Relaxed structures: WCo2Zn

In WCo2Zn, every Co atom was replaced by Mn, Fe, Cu or Ru. Each began in the structure of WCo2Zn, and the atoms and the lattice relaxed within its symmetry.

WCo2Zn (P4/mmm), relaxed in PBEsol (our DFT code):
{"group": "P4/mmm", "cell": {"a": 2.692, "c": 6.638}, "sites": [["Co", "2h", 0.5, 0.5, 0.2589], ["W", "1a", 0, 0, 0], ["Zn", "1b", 0, 0, 0.5]]}

WCo2Zn (P4/mmm), relaxed in r2SCAN-L (VASP):
{"group": "P4/mmm", "cell": {"a": 2.719, "c": 6.679}, "sites": [["Co", "2h", 0.5, 0.5, 0.2594], ["W", "1a", 0, 0, 0], ["Zn", "1b", 0, 0, 0.5]]}

WCo2Zn (P4/mmm), relaxed in HSE12 (our DFT code):
{"group": "P4/mmm", "cell": {"a": 2.686, "c": 6.669}, "sites": [["Co", "2h", 0.5, 0.5, 0.2578], ["W", "1a", 0, 0, 0], ["Zn", "1b", 0, 0, 0.5]]}

WCo2Zn (P4/mmm), relaxed in HSE06 (our DFT code):
{"group": "P4/mmm", "cell": {"a": 2.695, "c": 6.661}, "sites": [["Co", "2h", 0.5, 0.5, 0.257], ["W", "1a", 0, 0, 0], ["Zn", "1b", 0, 0, 0.5]]}

WCo2Zn (P4/mmm), relaxed in WC (SIESTA):
{"group": "P4/mmm", "cell": {"a": 2.701, "c": 6.627}, "sites": [["Co", "2h", 0.5, 0.5, 0.2588], ["W", "1a", 0, 0, 0], ["Zn", "1b", 0, 0, 0.5]]}

WMn2Zn (P4/mmm), spin-polarized, relaxed in LDA (VASP):
{"group": "P4/mmm", "cell": {"a": 2.971, "c": 5.529}, "sites": [["Mn", "2h", 0.5, 0.5, 0.2491], ["W", "1a", 0, 0, 0], ["Zn", "1b", 0, 0, 0.5]]}

WMn2Zn (P4/mmm), spin-polarized, relaxed in r2SCAN-L (VASP) (doubtful):
{"group": "P4/mmm", "cell": {"a": 3.093, "c": 5.581}, "sites": [["Mn", "2h", 0.5, 0.5, 0.2493], ["W", "1a", 0, 0, 0], ["Zn", "1b", 0, 0, 0.5]]}

WMn2Zn (P4/mmm), spin-polarized, relaxed in r2SCAN (our DFT code) (doubtful):
{"group": "P4/mmm", "cell": {"a": 3.119, "c": 5.882}, "sites": [["Mn", "2h", 0.5, 0.5, 0.2435], ["W", "1a", 0, 0, 0], ["Zn", "1b", 0, 0, 0.5]]}

WMn2Zn (P4/mmm), spin-polarized, relaxed in HSE12 (our DFT code) (doubtful):
{"group": "P4/mmm", "cell": {"a": 3.212, "c": 6.085}, "sites": [["Mn", "2h", 0.5, 0.5, 0.241], ["W", "1a", 0, 0, 0], ["Zn", "1b", 0, 0, 0.5]]}

WMn2Zn (P4/mmm), spin-polarized, relaxed in HSE06 (our DFT code) (doubtful):
{"group": "P4/mmm", "cell": {"a": 3.19, "c": 6.05}, "sites": [["Mn", "2h", 0.5, 0.5, 0.2405], ["W", "1a", 0, 0, 0], ["Zn", "1b", 0, 0, 0.5]]}

WFe2Zn (P4/mmm), spin-polarized, relaxed in HSE12 (our DFT code) (doubtful):
{"group": "P4/mmm", "cell": {"a": 2.817, "c": 7.158}, "sites": [["Fe", "2h", 0.5, 0.5, 0.2558], ["W", "1a", 0, 0, 0], ["Zn", "1b", 0, 0, 0.5]]}

WCu2Zn (P4/mmm), relaxed in LDA (VASP):
{"group": "P4/mmm", "cell": {"a": 2.663, "c": 7.071}, "sites": [["Cu", "2h", 0.5, 0.5, 0.2651], ["W", "1a", 0, 0, 0], ["Zn", "1b", 0, 0, 0.5]]}

WCu2Zn (P4/mmm), relaxed in r2SCAN-L (VASP):
{"group": "P4/mmm", "cell": {"a": 2.71, "c": 7.245}, "sites": [["Cu", "2h", 0.5, 0.5, 0.2637], ["W", "1a", 0, 0, 0], ["Zn", "1b", 0, 0, 0.5]]}

WCu2Zn (P4/mmm), relaxed in r2SCAN (our DFT code):
{"group": "P4/mmm", "cell": {"a": 2.695, "c": 7.169}, "sites": [["Cu", "2h", 0.5, 0.5, 0.2647], ["W", "1a", 0, 0, 0], ["Zn", "1b", 0, 0, 0.5]]}

WCu2Zn (P4/mmm), relaxed in HSE12 (our DFT code):
{"group": "P4/mmm", "cell": {"a": 2.682, "c": 7.381}, "sites": [["Cu", "2h", 0.5, 0.5, 0.2625], ["W", "1a", 0, 0, 0], ["Zn", "1b", 0, 0, 0.5]]}

WCu2Zn (P4/mmm), relaxed in HSE06 (our DFT code):
{"group": "P4/mmm", "cell": {"a": 2.683, "c": 7.388}, "sites": [["Cu", "2h", 0.5, 0.5, 0.262], ["W", "1a", 0, 0, 0], ["Zn", "1b", 0, 0, 0.5]]}

WRu2Zn (P4/mmm), relaxed in PBEsol (our DFT code):
{"group": "P4/mmm", "cell": {"a": 3.053, "c": 5.973}, "sites": [["Ru", "2h", 0.5, 0.5, 0.2512], ["W", "1a", 0, 0, 0], ["Zn", "1b", 0, 0, 0.5]]}

WRu2Zn (P4/mmm), relaxed in LDA (VASP):
{"group": "P4/mmm", "cell": {"a": 3.033, "c": 5.932}, "sites": [["Ru", "2h", 0.5, 0.5, 0.2518], ["W", "1a", 0, 0, 0], ["Zn", "1b", 0, 0, 0.5]]}

WRu2Zn (P4/mmm), relaxed in r2SCAN-L (VASP):
{"group": "P4/mmm", "cell": {"a": 3.086, "c": 6.036}, "sites": [["Ru", "2h", 0.5, 0.5, 0.2497], ["W", "1a", 0, 0, 0], ["Zn", "1b", 0, 0, 0.5]]}

WRu2Zn (P4/mmm), relaxed in HSE12 (our DFT code):
{"group": "P4/mmm", "cell": {"a": 3.062, "c": 6.003}, "sites": [["Ru", "2h", 0.5, 0.5, 0.2427], ["W", "1a", 0, 0, 0], ["Zn", "1b", 0, 0, 0.5]]}

WRu2Zn (P4/mmm), relaxed in HSE06 (our DFT code):
{"group": "P4/mmm", "cell": {"a": 3.061, "c": 6.014}, "sites": [["Ru", "2h", 0.5, 0.5, 0.2445], ["W", "1a", 0, 0, 0], ["Zn", "1b", 0, 0, 0.5]]}

WRu2Zn (P4/mmm), relaxed in WC (SIESTA):
{"group": "P4/mmm", "cell": {"a": 3.061, "c": 6.006}, "sites": [["Ru", "2h", 0.5, 0.5, 0.2508], ["W", "1a", 0, 0, 0], ["Zn", "1b", 0, 0, 0.5]]}

WRu2Zn (P4/mmm), held on the lattice of WCo2Zn, relaxed in PBEsol (our DFT code):
{"group": "P4/mmm", "cell": {"a": 2.692, "c": 6.638}, "sites": [["Ru", "2h", 0.5, 0.5, 0.2624], ["W", "1a", 0, 0, 0], ["Zn", "1b", 0, 0, 0.5]]}

WRu2Zn (P4/mmm), held on the lattice of WCo2Zn, relaxed in LDA (VASP):
{"group": "P4/mmm", "cell": {"a": 2.671, "c": 6.568}, "sites": [["Ru", "2h", 0.5, 0.5, 0.2628], ["W", "1a", 0, 0, 0], ["Zn", "1b", 0, 0, 0.5]]}

WRu2Zn (P4/mmm), held on the lattice of WCo2Zn, relaxed in r2SCAN-L (VASP):
{"group": "P4/mmm", "cell": {"a": 2.719, "c": 6.678}, "sites": [["Ru", "2h", 0.5, 0.5, 0.2624], ["W", "1a", 0, 0, 0], ["Zn", "1b", 0, 0, 0.5]]}

WRu2Zn (P4/mmm), held on the lattice of WCo2Zn, relaxed in r2SCAN (our DFT code):
{"group": "P4/mmm", "cell": {"a": 2.702, "c": 6.64}, "sites": [["Ru", "2h", 0.5, 0.5, 0.2624], ["W", "1a", 0, 0, 0], ["Zn", "1b", 0, 0, 0.5]]}

WRu2Zn (P4/mmm), held on the lattice of WCo2Zn, relaxed in HSE12 (our DFT code):
{"group": "P4/mmm", "cell": {"a": 2.686, "c": 6.669}, "sites": [["Ru", "2h", 0.5, 0.5, 0.2616], ["W", "1a", 0, 0, 0], ["Zn", "1b", 0, 0, 0.5]]}

WRu2Zn (P4/mmm), held on the lattice of WCo2Zn, relaxed in HSE06 (our DFT code):
{"group": "P4/mmm", "cell": {"a": 2.695, "c": 6.66}, "sites": [["Ru", "2h", 0.5, 0.5, 0.2616], ["W", "1a", 0, 0, 0], ["Zn", "1b", 0, 0, 0.5]]}
